Relaxed structures: CdZnO2

The amount of P in CdZnO2 was varied, by putting it in place of one O atom (next to 1 Cd and 3 Zn) in cells of 28, 16 and 8 atoms. In each cell the atoms and the lattice relaxed.

CdZnO2 (R3m), relaxed in PBE (VASP):
{"group": "R3m", "cell": {"a": 3.428, "c": 17.226}, "sites": [["Cd", "3a", 0, 0, 0.4972], ["O", "3a", 0, 0, 0.3679], ["O", "3a", 0, 0, 0.8853], ["Zn", "3a", 0, 0, 0.9995]]}

P substituting for O (next to 1 Cd and 3 Zn) in CdZnO2 (R3m), 7.14% P, spin-polarized, relaxed in PBE (VASP):
{"group": "R3", "cell": {"a": 9.24, "c": 17.182}, "sites": [["Cd", "3a", 0, 0, 0.805], ["Cd", "9b", 0.0471, 0.2336, 0.4506], ["Cd", "9b", 0.1483, 0.7206, 0.7804], ["O", "3a", 0, 0, 0.1673], ["O", "9b", 0.0416, 0.2278, 0.32], ["O", "9b", 0.0457, 0.2457, 0.8387], ["O", "9b", 0.1362, 0.7156, 0.168], ["O", "9b", 0.1436, 0.7029, 0.6509], ["P", "3a", 0, 0, 0.6559], ["Zn", "3a", 0, 0, 0.2823], ["Zn", "9b", 0.0403, 0.2406, 0.9541], ["Zn", "9b", 0.121, 0.72, 0.2837]]}

P substituting for O (next to 1 Cd and 3 Zn) in CdZnO2 (R3m), 7.14% P, spin-polarized, relaxed in r2SCAN (VASP):
{"group": "R3", "cell": {"a": 9.112, "c": 16.978}, "sites": [["Cd", "3a", 0, 0, 0.8087], ["Cd", "9b", 0.0467, 0.2326, 0.4502], ["Cd", "9b", 0.1485, 0.7213, 0.7794], ["O", "3a", 0, 0, 0.1669], ["O", "9b", 0.0414, 0.2269, 0.3198], ["O", "9b", 0.0454, 0.2474, 0.8393], ["O", "9b", 0.1353, 0.7155, 0.1684], ["O", "9b", 0.1437, 0.7013, 0.65], ["P", "3a", 0, 0, 0.657], ["Zn", "3a", 0, 0, 0.2815], ["Zn", "9b", 0.0386, 0.2413, 0.9544], ["Zn", "9b", 0.1198, 0.7198, 0.2837]]}

P substituting for O (next to 1 Cd and 3 Zn) in CdZnO2 (R3m), 25% P, spin-polarized, relaxed in PBE (VASP):
8
Lattice="-3.5041 0 0 -1.752 3.0346 0 1.752 1.0115 -12.3203" pbc="T T T"
Zn -1.752 1.012 -12.25
O -1.752 3.035 -11.653
Cd -1.752 3.035 -9.448
O 0 2.023 -8.523
Zn 0 2.023 -6.595
P -1.752 1.012 -5.36
Cd -1.752 1.012 -2.806
O -1.752 3.035 -1.885

P substituting for O (next to 1 Cd and 3 Zn) in CdZnO2 (R3m), 25% P, spin-polarized, relaxed in r2SCAN (VASP):
8
Lattice="-3.4657 0 0 -1.7329 3.0014 0 1.7329 1.0005 -12.153" pbc="T T T"
Zn -1.733 1 -12.078
O -1.733 3.001 -11.497
Cd -1.733 3.001 -9.315
O 0 2.001 -8.41
Zn 0 2.001 -6.498
P -1.733 1 -5.303
Cd -1.733 1 -2.776
O -1.733 3.001 -1.85
